Relaxed structures: AlNbO4

In AlNbO4, one O atom in 32 (site 1 of 4) was replaced by P, S or Se. All runs used one cell of 48 atoms, in which the atoms and the lattice relaxed.

P substituting for O (site 1 of 4) in AlNbO4 (C2/m), 1 in 32, spin-polarized, relaxed in HSE06:
48
Lattice="2.0284 3.7331 -6.1261 2.0201 -3.7796 -6.157 -12.4409 -0.0137 -0.0108" pbc="T T T"
O -6.409 -0.108 -12.205
Nb 1.909 -0.064 -10.733
P -8.375 0.611 -10.516
O -4.387 -0.048 -10.443
Al -6.221 -0.065 -10.314
O -0.053 -0.071 -10.021
O -4.154 -1.947 -8.385
O -6.362 -0.058 -8.378
O -0.249 -1.942 -8.307
O 2.021 -0.072 -8.34
O -4.13 1.829 -8.327
O -0.259 1.815 -8.323
Al -6.02 -1.922 -8.154
Al 0.123 -0.061 -8.087
Al -5.997 1.816 -8.131
O -8.038 -1.909 -8.048
O -7.998 1.799 -8.019
O -1.848 -0.062 -7.915
Nb -2.392 -1.944 -7.758
Nb -8.626 -0.077 -7.82
Nb -2.368 1.828 -7.728
O -5.878 -1.915 -6.326
O 0.29 -0.03 -6.258
O -5.853 1.855 -6.308
O -2.588 -1.954 -5.989
O -8.693 -0.031 -6.029
O -2.498 1.852 -5.948
Nb -5.975 -1.864 -4.546
Nb 0.167 -0.056 -4.484
Nb -5.956 1.833 -4.53
O -6.518 -0.007 -4.368
O -0.567 -1.862 -4.35
O -0.407 1.793 -4.262
Al -8.532 -0.005 -4.195
Al -2.42 -1.869 -4.145
Al -2.379 1.812 -4.108
O -7.998 -1.875 -3.959
O -8.088 1.856 -3.968
O -4.233 -1.862 -3.906
O -10.449 -0.02 -3.943
O -2.014 -0.014 -3.9
O -4.213 1.824 -3.906
O -8.447 -0.021 -2.26
O 0.046 -0.072 -2.166
Al -1.878 -0.048 -2.001
O -3.903 -0.03 -1.839
Nb -10.566 -0.047 -1.7
O -1.903 -0.121 -0.207

P substituting for O (site 1 of 4) in AlNbO4 (C2/m), 1 in 32, spin-polarized, relaxed in PBEsol:
48
Lattice="2.0368 3.7409 -6.1274 2.0237 -3.7894 -6.161 -12.4703 -0.0217 -0.0083" pbc="T T T"
O -6.447 -0.105 -12.197
Nb 1.932 -0.074 -10.71
P -8.395 0.675 -10.488
O -4.401 -0.053 -10.44
Al -6.248 -0.07 -10.323
O -0.058 -0.077 -10.03
O -4.167 -1.961 -8.396
O -6.38 -0.064 -8.378
O 2.021 -0.091 -8.362
O -0.24 -1.954 -8.307
O -4.141 1.828 -8.336
O -0.247 1.81 -8.319
Al -6.037 -1.938 -8.158
O -8.051 -1.924 -8.064
Al 0.126 -0.07 -8.092
Al -6.012 1.82 -8.133
O -8.008 1.805 -8.024
O -1.847 -0.07 -7.925
Nb -2.391 -1.956 -7.771
Nb -8.638 -0.088 -7.85
Nb -2.365 1.824 -7.74
O -5.894 -1.926 -6.33
O 0.295 -0.042 -6.265
O -5.868 1.856 -6.309
O 0.162 3.618 -6.322
O -2.602 -1.963 -5.99
O -8.712 -0.028 -6.042
O -2.498 1.848 -5.947
Nb -5.997 -1.874 -4.536
Nb 0.167 -0.069 -4.477
Nb -5.973 1.834 -4.516
O -0.577 -1.876 -4.351
O -6.544 -0.011 -4.365
O -0.399 1.787 -4.254
Al -8.552 -0.008 -4.204
Al -2.428 -1.883 -4.149
Al -2.376 1.812 -4.109
O -8.027 -1.883 -3.965
O -8.119 1.857 -3.972
O -4.242 -1.868 -3.896
O -10.465 -0.027 -3.94
O -2.02 -0.022 -3.906
O -4.216 1.82 -3.9
O -8.459 -0.027 -2.255
O 0.043 -0.083 -2.176
Al -1.88 -0.057 -1.996
O -3.892 -0.036 -1.833
Nb -10.592 -0.052 -1.708

P substituting for O (site 1 of 4) in AlNbO4 (C2/m), 1 in 32, spin-polarized, relaxed in r2SCAN:
48
Lattice="2.0387 3.7378 -6.1492 2.0282 -3.7855 -6.1816 -12.4683 -0.0174 -0.0013" pbc="T T T"
O -6.4 -0.108 -12.232
Nb 1.917 -0.068 -10.783
P -8.387 0.599 -10.556
O -4.388 -0.05 -10.469
Al -6.227 -0.066 -10.344
O -0.054 -0.074 -10.056
O -4.164 -1.953 -8.413
O -6.362 -0.059 -8.406
O 2.026 -0.069 -8.374
O -4.138 1.831 -8.353
O -0.244 1.814 -8.356
O -0.233 -1.948 -8.338
Al -6.029 -1.928 -8.182
Al -6.004 1.819 -8.158
O -8.044 -1.914 -8.076
Al 0.13 -0.064 -8.12
O -8.002 1.8 -8.042
O -1.84 -0.065 -7.944
Nb -2.394 -1.95 -7.781
Nb -8.64 -0.077 -7.84
Nb -2.368 1.828 -7.75
O -5.889 -1.92 -6.354
O 0.298 -0.033 -6.291
O -5.861 1.855 -6.334
O -2.592 -1.963 -5.998
O -8.708 -0.034 -6.036
O -2.496 1.855 -5.957
Nb -5.985 -1.869 -4.561
Nb 0.175 -0.06 -4.504
Nb -5.963 1.835 -4.543
O -0.57 -1.867 -4.363
O -6.538 -0.008 -4.374
O -0.407 1.791 -4.27
Al -2.424 -1.875 -4.156
Al -8.546 -0.006 -4.2
Al -2.38 1.812 -4.117
O -8.021 -1.88 -3.968
O -8.113 1.859 -3.974
O -4.236 -1.866 -3.915
O -10.46 -0.024 -3.947
O -2.026 -0.018 -3.914
O -4.212 1.824 -3.914
O -8.454 -0.023 -2.26
O 0.041 -0.076 -2.171
Al -1.88 -0.052 -2.014
O -3.905 -0.032 -1.85
Nb -10.589 -0.047 -1.695
O -1.913 -0.129 -0.22

P substituting for O (site 1 of 4) in AlNbO4 (C2/m), 1 in 32, spin-polarized, relaxed in r2SCAN+D3(BJ)-ATM:
48
Lattice="2.0359 3.7304 -6.137 2.0225 -3.7807 -6.172 -12.4432 -0.0224 -0.0016" pbc="T T T"
O -6.388 -0.113 -12.208
Nb 1.918 -0.076 -10.76
P -8.37 0.614 -10.547
O -4.38 -0.054 -10.448
Al -6.219 -0.069 -10.325
O -0.057 -0.08 -10.04
O -4.158 -1.955 -8.4
O -6.35 -0.063 -8.391
O 2.02 -0.076 -8.365
O -0.23 -1.951 -8.32
O -4.131 1.823 -8.339
O -0.241 1.804 -8.339
Al -6.018 -1.93 -8.17
O -8.029 -1.915 -8.064
Al 0.131 -0.07 -8.107
Al -5.991 1.813 -8.144
O -7.983 1.795 -8.026
O -1.837 -0.071 -7.928
Nb -2.391 -1.952 -7.767
Nb -8.622 -0.079 -7.829
Nb -2.362 1.82 -7.734
O -5.876 -1.921 -6.346
O 0.302 -0.037 -6.282
O -5.846 1.85 -6.324
O -2.595 -1.966 -5.987
O -8.694 -0.035 -6.027
O -2.492 1.848 -5.943
Nb -5.975 -1.869 -4.554
Nb 0.176 -0.067 -4.496
Nb -5.95 1.83 -4.535
O -0.574 -1.87 -4.359
O -6.527 -0.01 -4.368
O -0.402 1.782 -4.258
Al -8.53 -0.007 -4.194
Al -2.422 -1.877 -4.149
Al -2.373 1.805 -4.107
O -8.007 -1.879 -3.963
O -8.1 1.853 -3.969
O -4.229 -1.866 -3.905
O -10.436 -0.024 -3.938
O -2.023 -0.022 -3.909
O -4.202 1.818 -3.904
O -8.434 -0.025 -2.255
O 0.039 -0.081 -2.167
Al -1.875 -0.057 -2.01
O -3.896 -0.036 -1.847
Nb -10.568 -0.049 -1.691
O -1.906 -0.137 -0.219

S substituting for O (site 1 of 4) in AlNbO4 (C2/m), 1 in 32, relaxed in HSE06:
48
Lattice="2.0204 3.751 -6.1601 2.0204 -3.751 -6.1601 -12.4224 0 -0.0122" pbc="T T T"
O -6.371 0 -12.229
Nb 1.886 0 -10.788
O -4.361 0 -10.468
S -8.386 0 -10.38
Al -6.189 0 -10.348
O -0.05 0 -10.07
O -4.142 -1.887 -8.38
O -6.331 0 -8.393
O -4.142 1.887 -8.38
O -0.254 -1.876 -8.347
O 1.997 0 -8.31
O -0.254 1.876 -8.347
Al -6.014 -1.854 -8.159
Al -6.014 1.854 -8.159
Al 0.121 0 -8.099
O -8.006 -1.852 -8.013
O -8.006 1.852 -8.013
O -1.844 0 -7.948
Nb -2.384 -1.884 -7.769
Nb -8.634 0 -7.807
Nb -2.384 1.884 -7.769
O -5.849 -1.876 -6.326
O 0.271 0 -6.26
O -5.849 1.876 -6.326
O -2.528 -1.899 -5.989
O -8.687 0 -6.009
O -2.528 1.899 -5.989
Nb -5.96 -1.842 -4.55
Nb -5.96 1.842 -4.55
Nb 0.169 0 -4.484
O -6.52 0 -4.36
O -0.473 -1.837 -4.312
O -0.473 1.837 -4.312
Al -8.529 0 -4.19
Al -2.396 -1.836 -4.144
Al -2.396 1.836 -4.144
O -8.05 -1.878 -3.975
O -8.05 1.878 -3.975
O -4.216 -1.838 -3.92
O -10.444 0 -3.949
O -2.006 0 -3.917
O -4.216 1.838 -3.92
O -8.441 0 -2.263
O 0.037 0 -2.156
Al -1.874 0 -2.017
O -3.91 0 -1.867
Nb -10.547 0 -1.677
O -1.974 0 -0.217

S substituting for O (site 1 of 4) in AlNbO4 (C2/m), 1 in 32, relaxed in PBEsol:
48
Lattice="2.0275 3.7589 -6.1682 2.0275 -3.7589 -6.1682 -12.4552 0 -0.0087" pbc="T T T"
O -6.379 0 -12.238
Nb 1.894 0 -10.786
O -4.367 0 -10.465
S -8.401 0 -10.4
Al -6.204 0 -10.36
O -0.059 0 -10.082
O -4.154 -1.893 -8.392
O -0.244 -1.879 -8.354
O -6.349 0 -8.395
O -4.154 1.893 -8.392
O -0.244 1.879 -8.354
O 2.004 0 -8.34
Al -6.031 -1.862 -8.167
Al -6.031 1.862 -8.167
Al 0.126 0 -8.11
O -8.021 -1.858 -8.032
O -1.845 0 -7.963
O -8.021 1.858 -8.032
Nb -2.383 -1.888 -7.786
Nb -8.644 0 -7.831
Nb -2.383 1.888 -7.786
O -5.867 -1.882 -6.332
O 0.275 0 -6.271
O -5.867 1.882 -6.332
O -2.531 -1.905 -5.993
O -8.708 0 -6.02
O -2.531 1.905 -5.993
Nb -5.979 -1.846 -4.542
Nb 0.168 0 -4.481
Nb -5.979 1.846 -4.542
O -6.548 0 -4.357
O -0.472 -1.84 -4.306
O -0.472 1.84 -4.306
Al -8.551 0 -4.196
Al -2.399 -1.842 -4.148
Al -2.399 1.842 -4.148
O -8.081 -1.882 -3.98
O -8.081 1.882 -3.98
O -4.224 -1.839 -3.918
O -10.465 0 -3.949
O -2.015 0 -3.927
O -4.224 1.839 -3.918
O -8.455 0 -2.26
O 0.033 0 -2.16
Al -1.879 0 -2.018
O -3.91 0 -1.875
Nb -10.575 0 -1.686
O -1.983 0 -0.214

S substituting for O (site 1 of 4) in AlNbO4 (C2/m), 1 in 32, relaxed in r2SCAN:
48
Lattice="2.0301 3.7562 -6.1825 2.0301 -3.7562 -6.1825 -12.4526 0 -0.0025" pbc="T T T"
O -6.361 0 -12.253
Nb 1.897 0 -10.831
O -4.365 0 -10.489
S -8.398 0 -10.418
Al -6.197 0 -10.374
O -0.05 0 -10.102
O -4.151 -1.892 -8.404
O -0.239 -1.878 -8.377
O -6.329 0 -8.418
O -4.151 1.892 -8.404
O -0.239 1.878 -8.377
O 2.001 0 -8.343
Al -6.022 -1.858 -8.185
Al -6.022 1.858 -8.185
Al 0.127 0 -8.13
O -8.012 -1.855 -8.038
O -1.839 0 -7.977
O -8.012 1.855 -8.038
Nb -2.386 -1.887 -7.79
Nb -8.65 0 -7.827
Nb -2.386 1.887 -7.79
O -5.859 -1.88 -6.353
O -5.859 1.88 -6.353
O 0.275 0 -6.292
O -2.529 -1.904 -5.996
O -8.703 0 -6.017
O -2.529 1.904 -5.996
Nb -5.969 -1.845 -4.564
Nb -5.969 1.845 -4.564
Nb 0.176 0 -4.503
O -6.541 0 -4.367
O -0.474 -1.838 -4.319
O -0.474 1.838 -4.319
Al -2.399 -1.839 -4.152
Al -8.545 0 -4.196
Al -2.399 1.839 -4.152
O -8.076 -1.881 -3.982
O -10.458 0 -3.953
O -8.076 1.881 -3.982
O -4.219 -1.841 -3.929
O -2.018 0 -3.928
O -4.219 1.841 -3.929
O -8.45 0 -2.264
O 0.032 0 -2.157
Al -1.877 0 -2.027
O -3.916 0 -1.88
Nb -10.572 0 -1.67
O -1.991 0 -0.228

S substituting for O (site 1 of 4) in AlNbO4 (C2/m), 1 in 32, relaxed in r2SCAN+D3(BJ)-ATM:
48
Lattice="2.0263 3.7504 -6.171 2.0263 -3.7504 -6.171 -12.4298 0 -0.0028" pbc="T T T"
O -6.343 0 -12.229
Nb 1.893 0 -10.808
O -4.354 0 -10.465
S -8.38 0 -10.406
Al -6.184 0 -10.353
O -0.055 0 -10.083
O -4.146 -1.891 -8.39
O -0.237 -1.875 -8.359
O -6.319 0 -8.4
O -4.146 1.891 -8.39
O -0.237 1.875 -8.359
O 1.996 0 -8.334
Al -6.011 -1.857 -8.171
Al -6.011 1.857 -8.171
Al 0.127 0 -8.115
O -7.997 -1.852 -8.026
O -1.836 0 -7.961
O -7.997 1.852 -8.026
Nb -2.382 -1.885 -7.775
Nb -8.633 0 -7.816
Nb -2.382 1.885 -7.775
O -5.846 -1.878 -6.343
O 0.279 0 -6.281
O -5.846 1.878 -6.343
O -2.528 -1.902 -5.983
O -8.691 0 -6.008
O -2.528 1.902 -5.983
Nb -5.958 -1.842 -4.556
Nb -5.958 1.842 -4.556
Nb 0.176 0 -4.494
O -6.531 0 -4.36
O -0.473 -1.835 -4.308
O -0.473 1.835 -4.308
Al -8.53 0 -4.189
Al -2.394 -1.836 -4.143
Al -2.394 1.836 -4.143
O -8.063 -1.878 -3.976
O -8.063 1.878 -3.976
O -4.21 -1.837 -3.919
O -10.437 0 -3.945
O -2.016 0 -3.923
O -4.21 1.837 -3.919
O -8.432 0 -2.259
O 0.03 0 -2.151
Al -1.873 0 -2.022
O -3.909 0 -1.878
Nb -10.553 0 -1.667
O -1.99 0 -0.228

Se substituting for O (site 1 of 4) in AlNbO4 (C2/m), 1 in 32, relaxed in HSE06:
48
Lattice="2.0383 3.7473 -6.1557 2.0383 -3.7473 -6.1557 -12.5187 0 -0.008" pbc="T T T"
O -6.321 0 -12.232
Nb 1.833 0 -10.789
Se -8.428 0 -10.506
O -4.346 0 -10.445
Al -6.157 0 -10.323
O -0.074 0 -10.041
O -4.164 -1.887 -8.367
O -6.342 0 -8.394
O -4.164 1.887 -8.367
O -0.265 -1.877 -8.329
O 2.004 0 -8.29
O -0.265 1.877 -8.329
Al -6.044 -1.848 -8.152
Al -6.044 1.848 -8.152
Al 0.109 0 -8.077
O -8.061 -1.84 -8.019
O -8.061 1.84 -8.019
O -1.86 0 -7.931
Nb -2.407 -1.886 -7.755
Nb -8.719 0 -7.808
Nb -2.407 1.886 -7.755
O -5.883 -1.874 -6.322
O -5.883 1.874 -6.322
O 0.263 0 -6.239
O -2.554 -1.901 -5.974
O -8.751 0 -6.007
O -2.554 1.901 -5.974
Nb -5.986 -1.834 -4.546
Nb 0.163 0 -4.464
Nb -5.986 1.834 -4.546
O -6.559 0 -4.36
O -0.504 -1.826 -4.289
O -0.504 1.826 -4.289
Al -8.585 0 -4.191
Al -2.427 -1.825 -4.127
Al -2.427 1.825 -4.127
O -8.081 -1.875 -3.974
O -8.081 1.875 -3.974
O -4.246 -1.829 -3.913
O -10.532 0 -3.941
O -2.031 0 -3.897
O -4.246 1.829 -3.913
O -8.505 0 -2.272
O 0.044 0 -2.121
Al -1.886 0 -2.01
O -3.975 0 -1.881
Nb -10.613 0 -1.682
O -2.095 0 -0.228

Se substituting for O (site 1 of 4) in AlNbO4 (C2/m), 1 in 32, relaxed in PBEsol:
48
Lattice="2.0431 3.7567 -6.1583 2.0431 -3.7567 -6.1583 -12.5484 0 -0.0081" pbc="T T T"
O -6.323 0 -12.234
Nb 1.838 0 -10.767
Se -8.44 0 -10.542
O -4.351 0 -10.431
Al -6.173 0 -10.328
O -0.089 0 -10.043
O -4.18 -1.894 -8.374
O -6.37 0 -8.388
O -4.18 1.894 -8.374
O -0.258 -1.88 -8.326
O 2.013 0 -8.325
O -0.258 1.88 -8.326
Al -6.064 -1.86 -8.155
Al -6.064 1.86 -8.155
Al 0.112 0 -8.081
O -8.075 -1.849 -8.039
O -8.075 1.849 -8.039
O -1.863 0 -7.937
Nb -2.409 -1.89 -7.765
Nb -8.722 0 -7.838
Nb -2.409 1.89 -7.765
O -5.903 -1.884 -6.324
O -5.903 1.884 -6.324
O 0.269 0 -6.246
O -2.559 -1.907 -5.971
O -8.77 0 -6.023
O -2.559 1.907 -5.971
Nb -6.006 -1.838 -4.534
Nb 0.162 0 -4.456
Nb -6.006 1.838 -4.534
O -6.589 0 -4.358
O -0.503 -1.828 -4.277
O -0.503 1.828 -4.277
Al -8.606 0 -4.2
Al -2.43 -1.832 -4.127
Al -2.43 1.832 -4.127
O -8.111 -1.881 -3.978
O -8.111 1.881 -3.978
O -4.254 -1.83 -3.907
O -10.549 0 -3.943
O -2.039 0 -3.903
O -4.254 1.83 -3.907
O -8.516 0 -2.271
O 0.04 0 -2.117
Al -1.895 0 -2.004
O -3.975 0 -1.889
Nb -10.638 0 -1.694
O -2.116 0 -0.219

Se substituting for O (site 1 of 4) in AlNbO4 (C2/m), 1 in 32, relaxed in r2SCAN:
48
Lattice="2.0475 3.7526 -6.1765 2.0475 -3.7526 -6.1765 -12.5475 0 0.0012" pbc="T T T"
O -6.305 0 -12.255
Nb 1.841 0 -10.828
Se -8.439 0 -10.552
O -4.349 0 -10.462
Al -6.166 0 -10.347
O -0.075 0 -10.07
O -4.175 -1.891 -8.389
O -0.249 -1.88 -8.355
O -6.345 0 -8.416
O -4.175 1.891 -8.389
O -0.249 1.88 -8.355
O 2.01 0 -8.326
Al -6.052 -1.853 -8.177
Al -6.052 1.853 -8.177
Al 0.115 0 -8.107
O -8.066 -1.843 -8.044
O -1.854 0 -7.956
O -8.066 1.843 -8.044
Nb -2.41 -1.889 -7.773
Nb -8.731 0 -7.83
Nb -2.41 1.889 -7.773
O -5.893 -1.879 -6.348
O 0.27 0 -6.27
O -5.893 1.879 -6.348
O -2.555 -1.906 -5.978
O -8.766 0 -6.016
O -2.555 1.906 -5.978
Nb -5.995 -1.837 -4.558
Nb -5.995 1.837 -4.558
Nb 0.172 0 -4.481
O -6.58 0 -4.367
O -0.504 -1.827 -4.295
O -0.504 1.827 -4.295
Al -8.6 0 -4.196
Al -2.43 -1.827 -4.133
Al -2.43 1.827 -4.133
O -8.106 -1.879 -3.979
O -8.106 1.879 -3.979
O -4.249 -1.832 -3.92
O -10.544 0 -3.945
O -2.042 0 -3.907
O -4.249 1.832 -3.92
O -8.512 0 -2.273
O 0.04 0 -2.117
Al -1.888 0 -2.017
O -3.985 0 -1.896
Nb -10.636 0 -1.674
O -2.12 0 -0.238

Se substituting for O (site 1 of 4) in AlNbO4 (C2/m), 1 in 32, relaxed in r2SCAN+D3(BJ)-ATM:
48
Lattice="2.0433 3.7471 -6.1636 2.0433 -3.7471 -6.1636 -12.5238 0 0.0005" pbc="T T T"
O -6.283 0 -12.228
Nb 1.837 0 -10.8
Se -8.421 0 -10.545
O -4.338 0 -10.434
Al -6.154 0 -10.324
O -0.08 0 -10.048
O -4.17 -1.89 -8.374
O -6.336 0 -8.397
O -4.17 1.89 -8.374
O -0.247 -1.877 -8.334
O 2.005 0 -8.318
O -0.247 1.877 -8.334
Al -6.042 -1.852 -8.161
Al -6.042 1.852 -8.161
Al 0.115 0 -8.09
O -8.05 -1.841 -8.031
O -8.05 1.841 -8.031
O -1.852 0 -7.938
Nb -2.406 -1.886 -7.756
Nb -8.712 0 -7.819
Nb -2.406 1.886 -7.756
O -5.88 -1.878 -6.337
O 0.273 0 -6.258
O -5.88 1.878 -6.337
O -2.554 -1.904 -5.963
O -8.753 0 -6.007
O -2.554 1.904 -5.963
Nb -5.984 -1.835 -4.549
Nb 0.172 0 -4.471
Nb -5.984 1.835 -4.549
O -6.571 0 -4.36
O -0.503 -1.824 -4.282
O -0.503 1.824 -4.282
Al -8.585 0 -4.19
Al -2.425 -1.825 -4.123
Al -2.425 1.825 -4.123
O -8.093 -1.876 -3.974
O -8.093 1.876 -3.974
O -4.24 -1.829 -3.909
O -10.522 0 -3.937
O -2.039 0 -3.9
O -4.24 1.829 -3.909
O -8.494 0 -2.268
O 0.038 0 -2.109
Al -1.885 0 -2.011
O -3.978 0 -1.895
Nb -10.615 0 -1.671
O -2.123 0 -0.237
